Mg3HgSe4 (P-43m)

The starting structure is that of CdZn3Se4 (P-43m), with Zn replaced by Mg and Cd replaced by Hg.

VASP relaxed the cell in PBEsol, with PBE PAW potentials (Mg, Se, Hg), a 450 eV cutoff, Gaussian smearing of 0.02 eV. That geometry also served for G0W0@PBE (VASP).

Computing times, on virtual CPUs of a shared Intel Xeon server
Method | k-points | One run
PBEsol (VASP) | 4×4×4 | not given
mBJ (VASP) | 4×4×4 | not given
PBE0@PBE (GPAW) | 2×2×2 | 36 s on 2 CPUs
G0W0@PBE (VASP) | 2×2×2 | not given
One run is the wall time to compute the 8-atom cell from scratch, at fixed geometry with those k-points, plus any analysis of its bands, orbitals and charges, which differs between methods.

The G0W0@PBE gap is rough, as its k-mesh is coarse. Spin-orbit coupling is left out of the properties listed below, though the crystal holds Hg. For the thermal conductivity, force constants were fitted to randomly displaced supercells, with k-meshes of their own, for the phonons' Boltzmann equation with three-phonon, four-phonon and isotope scattering. The crystal is perfect, ordered and at its 0 K volume, and conduction by electrons is left out. With PBEsol, half of 51 measured crystals came within a fifth and nine in ten within a factor of 1.7, not counting the softest and most anharmonic, for which no value is given. Heat that tunnels between modes is added, by Wigner's formula. A random alloy can conduct several times less than an ordered one. A learned potential lacks long-range dipole forces, and is typically 10 to 25% from DFT.

The crystal is cubic (P-43m). Its primitive cell in POSCAR format:
Mg3HgSe4
1.0
5.9853 0 0
0 5.9853 0
0 0 5.9853
Mg Se Hg
3 4 1
Direct
0 0.5 0.5
0.5 0.5 0
0.5 0 0.5
0.7432 0.7432 0.2568
0.7432 0.2568 0.7432
0.2568 0.7432 0.7432
0.2568 0.2568 0.2568
0 0 0

Method | Band gap (eV) | Formation energy (eV/atom) | Volume per atom (Å³) | Mean lattice thermal conductivity at 300 K (W/(m K))
PBEsol | 1.33 | −0.954 | 26.80 | 3.02
G0W0@PBE | 2.36 | n/a | n/a | n/a

In PBEsol the gap is direct; the valence edge is mainly Se p. The hybrid PBE0@PBE in the program GPAW disagrees on the band gap, giving 3.03 eV.

At 0 K, PBEsol finds no imaginary vibration at the zone centre.